Relaxed structures: Ru3Cu2Co2

In Ru3Cu2Co2, every Ru atom was replaced by Al, Fe or Ni. Each began in the structure of Ru3Cu2Co2, and the atoms and the lattice relaxed within its symmetry.

Fe3Cu2Co2 (C2/m), held on the lattice of Ru3Cu2Co2, spin-polarized, relaxed in PBEsol (VASP):
{"group": "C2/m", "cell": {"a": 11.019, "b": 2.588, "c": 6.37, "beta": 111.31}, "sites": [["Co", "4i", 0.1455, 0, 0.4324], ["Cu", "4i", 0.2141, 0.5, 0.1426], ["Fe", "2a", 0, 0, 0], ["Fe", "4i", 0.0696, 0.5, 0.7058]]}
